Monoclinic WRu3O8 from first principles

The starting structure is that of RuO2 (P4_2/mnm), with 1/4 of the Ru replaced by W in one ordered arrangement.

How was it computed?
The geometry is from PBE (VASP, 520 eV cutoff) under symmetry constraints. Single-point runs followed with rSCAN (VASP). Values from the machine-learned potential PET-OMat-S follow a separate relaxation.

Computing times, on virtual CPUs of a shared server
Method | k-points | One run
PBE (VASP) | 7×10×3 | 3.5 min on 2 CPUs
rSCAN (VASP) | 7×10×3 | 2.6 min on 6 CPUs
PET-OMat-S | n/a | under 1 s on 1 CPU
One run is the wall time to compute the 12-atom cell from scratch, at fixed geometry with those k-points, plus any analysis of its bands, orbitals and charges, which differs between methods.

The density of states is a broadened average over interpolated bands, and can be 20% or more from the value at the Fermi level itself.

Where are the atoms?
The crystal is monoclinic (P2/m). Its primitive cell in extended XYZ format, in Å:
12
Lattice="-4.6283 0 -0.0223 0 -3.0594 0 0.0445 0 9.2793" pbc="T T T"
O -0.859 -1.53 3.28
O -3.725 -1.53 5.977
O -3.18 0 3.723
O -1.404 0 5.534
O -0.956 -1.53 7.873
O -3.628 -1.53 1.384
O -3.23 0 8.349
O -1.354 0 0.908
Ru -2.292 -1.53 4.628
Ru 0.008 0 6.84
Ru -4.592 0 2.417
W -2.314 -1.53 -0.011

What is known of its stability?
At 0 K, PET-OMat-S finds no imaginary vibration in a supercell of 48 atoms.

What does the calculation predict?
Property | Method and value
Formation energy (eV/atom) | PBE gives −1.294
Volume per atom (Å³) | PBE gives 10.95, PET-OMat-S gives 11.03
Bulk modulus (GPa) | PET-OMat-S gives 239
Density of states within 0.4 eV of E_F (states/eV per atom) | PBE gives 0.63, rSCAN gives 0.56

It has no band gap in PBE, and the states at the Fermi level are mainly Ru d.